Relaxed structures: HfTaCr4N6

The amount of Ru in HfTaCr4N6 was varied, by putting it in place of one Cr atom (site 2 of 4) in cells of 36 and 12 atoms. In each cell the atoms and the lattice relaxed.

Ru substituting for Cr (site 2 of 4) in HfTaCr4N6 (P3m1), 8.33% Ru, spin-polarized, not the ground state, relaxed in PBE:
{"group": "P31m", "cell": {"a": 5.099, "c": 15.707}, "sites": [["Cr", "1a", 0, 0, 0.1486], ["Cr", "1a", 0, 0, 0.6809], ["Cr", "1a", 0, 0, 0.9967], ["Cr", "2b", "1/3", "2/3", 0.1464], ["Cr", "2b", "1/3", "2/3", 0.6831], ["Cr", "2b", "1/3", "2/3", 0.8356], ["Cr", "2b", "1/3", "2/3", 0.9935], ["Hf", "1a", 0, 0, 0.5084], ["Hf", "2b", "1/3", "2/3", 0.5095], ["N", "3c", 0, 0.3321, 0.0774], ["N", "3c", 0, 0.3338, 0.411], ["N", "3c", 0, 0.3413, 0.7613], ["N", "3c", 0, 0.6601, 0.9228], ["N", "3c", 0, 0.666, 0.2315], ["N", "3c", 0, 0.6691, 0.606], ["Ru", "1a", 0, 0, 0.8389], ["Ta", "1a", 0, 0, 0.3201], ["Ta", "2b", "1/3", "2/3", 0.3201]]}

Ru substituting for Cr (site 2 of 4) in HfTaCr4N6 (P3m1), 25% Ru, spin-polarized, not the ground state, relaxed in PBE:
12
Lattice="1.4796 -2.5627 0 -2.9591 0 0 0 0 -15.9192" pbc="T T T"
Cr 0 0 -15.815
N 0 -1.708 -14.874
Ru 0 0 -13.226
N -1.48 -0.854 -12.11
Cr 0 0 -10.745
N 0 -1.708 -9.619
Hf 0 0 -8.049
N -1.48 -0.854 -6.516
Ta 0 0 -5.084
N 0 -1.708 -3.743
Cr 0 0 -2.365
N -1.48 -0.854 -1.329
